Relaxed structures: Hf2FeIr2CoGa2

In Hf2FeIr2CoGa2, every Hf atom was replaced by Mn or Zr. Each began in the structure of Hf2FeIr2CoGa2, and the atoms and the lattice relaxed within its symmetry.

Hf2FeIr2CoGa2 (P-4m2), spin-polarized, relaxed in LDA (VASP):
{"group": "P-4m2", "cell": {"a": 4.294, "c": 6.1}, "sites": [["Co", "1c", 0.5, 0.5, 0.5], ["Fe", "1a", 0, 0, 0], ["Ga", "2g", 0, 0.5, 0.7501], ["Hf", "2g", 0, 0.5, 0.2501], ["Ir", "1b", 0.5, 0.5, 0], ["Ir", "1d", 0, 0, 0.5]]}

Hf2FeIr2CoGa2 (P-4m2), spin-polarized, relaxed in HSE06 (our DFT code):
{"group": "P-4m2", "cell": {"a": 4.372, "c": 6.199}, "sites": [["Co", "1c", 0.5, 0.5, 0.5], ["Fe", "1a", 0, 0, 0], ["Ga", "2g", 0, 0.5, 0.7499], ["Hf", "2g", 0, 0.5, 0.249], ["Ir", "1b", 0.5, 0.5, 0], ["Ir", "1d", 0, 0, 0.5]]}

Zr2FeIr2CoGa2 (P-4m2), spin-polarized, relaxed in LDA (VASP):
{"group": "P-4m2", "cell": {"a": 4.318, "c": 6.142}, "sites": [["Co", "1c", 0.5, 0.5, 0.5], ["Fe", "1a", 0, 0, 0], ["Ga", "2g", 0, 0.5, 0.7502], ["Ir", "1b", 0.5, 0.5, 0], ["Ir", "1d", 0, 0, 0.5], ["Zr", "2g", 0, 0.5, 0.2501]]}

Zr2FeIr2CoGa2 (P-4m2), spin-polarized, relaxed in r2SCAN (our DFT code) (doubtful):
{"group": "P-4m2", "cell": {"a": 4.418, "c": 6.235}, "sites": [["Co", "1c", 0.5, 0.5, 0.5], ["Fe", "1a", 0, 0, 0], ["Ga", "2g", 0, 0.5, 0.7502], ["Ir", "1b", 0.5, 0.5, 0], ["Ir", "1d", 0, 0, 0.5], ["Zr", "2g", 0, 0.5, 0.2512]]}

Zr2FeIr2CoGa2 (P-4m2), spin-polarized, relaxed in HSE06 (our DFT code):
{"group": "P-4m2", "cell": {"a": 4.388, "c": 6.224}, "sites": [["Co", "1c", 0.5, 0.5, 0.5], ["Fe", "1a", 0, 0, 0], ["Ga", "2g", 0, 0.5, 0.7503], ["Ir", "1b", 0.5, 0.5, 0], ["Ir", "1d", 0, 0, 0.5], ["Zr", "2g", 0, 0.5, 0.2491]]}
